Trigonal NaGaSeTe from first principles

This crystal was modelled from InGaSeTe (R3m; itself made from GaSe by substitution) by replacing In by Na.

VASP relaxed the cell in PBE+D3(BJ), with PBE PAW potentials (Na_pv, Ga_d, Se, Te), a 450 eV cutoff, Gaussian smearing of 0.1 eV.

Computing times, on virtual CPUs of a shared server
Method | k-points | One run
PBE+D3(BJ) (VASP) | 11×11×11 | 3.3 min on 1 CPU
One run is the wall time to compute the 4-atom cell from scratch, at fixed geometry with those k-points, plus any analysis of its bands, orbitals and charges, which differs between methods.

A machine-learned potential finds that this structure, once disturbed, distorts and gains at least 442 meV per atom.

The crystal is trigonal (R3m). Its primitive cell in fractional coordinates:
a, b, c = 4.251, 4.251, 8.081 Å; α, β, γ = 105.25°, 90°, 60°
Ga 0.0692 0.8616 0.7924
Se 0.5444 0.9111 0.3667
Na 0.9353 0.1295 0.1942
Te 0.7851 0.4298 0.6447

Property | PBE+D3(BJ)
Formation energy (eV/atom) | −0.098
Volume per atom (Å³) | 30.12
Highest TO phonon at Γ (cm⁻¹) | 179

It has no band gap in PBE+D3(BJ). Local-orbital PBE+D4 in the program CP2K has no result, as it failed a test of convergence.

At 0 K, PBE+D3(BJ) finds it unstable, with imaginary vibration at the zone centre (down to 52i cm⁻¹).